Relaxed structures: La2Ga2Sn

In La2Ga2Sn, one Sn atom in 6 was replaced by Al or Cd. All runs used one cell of 30 atoms, in which the atoms and the lattice relaxed.

Al substituting for Sn in La2Ga2Sn (P4/mbm), 1 in 6, relaxed in r2SCAN:
{"group": "P4/m", "cell": {"a": 7.465, "c": 14.116}, "sites": [["Al", "1a", 0, 0, 0], ["Ga", "4j", 0.1143, 0.3684, 0], ["Ga", "8l", 0.1214, 0.3789, 0.3333], ["La", "4k", 0.1739, 0.6742, 0.5], ["La", "8l", 0.1744, 0.6735, 0.166], ["Sn", "1c", 0.5, 0.5, 0], ["Sn", "2g", 0, 0, 0.3318], ["Sn", "2h", 0.5, 0.5, "1/3"]]}

Al substituting for Sn in La2Ga2Sn (P4/mbm), 1 in 6, relaxed in PBEsol:
{"group": "P4/m", "cell": {"a": 7.364, "c": 13.901}, "sites": [["Al", "1a", 0, 0, 0], ["Ga", "4j", 0.1156, 0.3671, 0], ["Ga", "8l", 0.1224, 0.3776, 0.3333], ["La", "4k", 0.174, 0.6742, 0.5], ["La", "8l", 0.1745, 0.6732, 0.1661], ["Sn", "1c", 0.5, 0.5, 0], ["Sn", "2g", 0, 0, 0.332], ["Sn", "2h", 0.5, 0.5, 0.3334]]}

Al substituting for Sn in La2Ga2Sn (P4/mbm), 1 in 6, relaxed in HSE06:
{"group": "P4/m", "cell": {"a": 7.463, "c": 14.133}, "sites": [["Al", "1a", 0, 0, 0], ["Ga", "4j", 0.1154, 0.3686, 0], ["Ga", "8l", 0.122, 0.3782, 0.3333], ["La", "4k", 0.1737, 0.6739, 0.5], ["La", "8l", 0.1741, 0.6733, 0.1662], ["Sn", "1c", 0.5, 0.5, 0], ["Sn", "2g", 0, 0, 0.332], ["Sn", "2h", 0.5, 0.5, 0.3334]]}

Cd substituting for Sn in La2Ga2Sn (P4/mbm), 1 in 6, relaxed in r2SCAN:
{"group": "P4/m", "cell": {"a": 7.516, "c": 14.044}, "sites": [["Cd", "1a", 0, 0, 0], ["Ga", "4j", 0.1165, 0.3727, 0], ["Ga", "8l", 0.1209, 0.3788, 0.3336], ["La", "4k", 0.174, 0.6751, 0.5], ["La", "8l", 0.1757, 0.6713, 0.1665], ["Sn", "1c", 0.5, 0.5, 0], ["Sn", "2g", 0, 0, 0.3291], ["Sn", "2h", 0.5, 0.5, 0.3335]]}

Cd substituting for Sn in La2Ga2Sn (P4/mbm), 1 in 6, relaxed in PBEsol:
{"group": "P4/m", "cell": {"a": 7.405, "c": 13.839}, "sites": [["Cd", "1a", 0, 0, 0], ["Ga", "4j", 0.1178, 0.371, 0], ["Ga", "8l", 0.1221, 0.3775, 0.3336], ["La", "4k", 0.1739, 0.675, 0.5], ["La", "8l", 0.1758, 0.6708, 0.1666], ["Sn", "1c", 0.5, 0.5, 0], ["Sn", "2g", 0, 0, 0.3294], ["Sn", "2h", 0.5, 0.5, 0.3338]]}

Cd substituting for Sn in La2Ga2Sn (P4/mbm), 1 in 6, relaxed in HSE06:
{"group": "P4/m", "cell": {"a": 7.521, "c": 14.043}, "sites": [["Cd", "1a", 0, 0, 0], ["Ga", "4j", 0.1173, 0.3727, 0], ["Ga", "8l", 0.1216, 0.3781, 0.3335], ["La", "4k", 0.1738, 0.6748, 0.5], ["La", "8l", 0.1757, 0.671, 0.1666], ["Sn", "1c", 0.5, 0.5, 0], ["Sn", "2g", 0, 0, 0.3293], ["Sn", "2h", 0.5, 0.5, 0.3337]]}
